Relaxed structures: FeBr3

Biaxial strain was applied to FeBr3 in the (0001) plane. Positive strain is tensile. The atoms and the rest of the lattice relaxed, so that the only stress is the imposed one.

FeBr3 (R-3), spin-polarized, relaxed in rVV10:
{"group": "R-3", "cell": {"a": 6.48, "c": 17.856}, "sites": [["Br", "18f", 0.0037, 0.6531, 0.0819], ["Fe", "6c", 0, 0, 0.3226]]}

FeBr3 (R-3), -2.4% biaxial strain in the (0001) plane, spin-polarized, relaxed in rVV10:
{"group": "R-3", "cell": {"a": 6.324, "c": 18.09}, "sites": [["Br", "18f", 0.0041, 0.66, 0.0819], ["Fe", "6c", 0, 0, 0.3247]]}

FeBr3 (R-3), -1.2% biaxial strain in the (0001) plane, spin-polarized, relaxed in rVV10:
{"group": "R-3", "cell": {"a": 6.402, "c": 17.971}, "sites": [["Br", "18f", 0.0039, 0.6566, 0.0819], ["Fe", "6c", 0, 0, 0.3237]]}

FeBr3 (R-3), +1.2% biaxial strain in the (0001) plane, spin-polarized, relaxed in rVV10:
{"group": "R-3", "cell": {"a": 6.558, "c": 17.749}, "sites": [["Br", "18f", 0.0033, 0.354, 0.0819], ["Fe", "6c", 0, 0, 0.3216]]}

FeBr3 (R-3), +2.4% biaxial strain in the (0001) plane, spin-polarized, relaxed in rVV10:
{"group": "R-3", "cell": {"a": 6.636, "c": 17.634}, "sites": [["Br", "18f", 0.0026, 0.3572, 0.082], ["Fe", "6c", 0, 0, 0.321]]}

FeBr3 (R-3), +2.4% biaxial strain in the (0001) plane, other dimensions held, spin-polarized, relaxed in rVV10:
{"group": "R3", "cell": {"a": 6.636, "c": 17.855}, "sites": [["Br", "9b", 0.001, 0.642, 0.9187], ["Br", "9b", 0.0259, 0.3349, 0.4146], ["Fe", "3a", 0, 0, 0.3335], ["Fe", "3a", 0, 0, 0.6666]]}
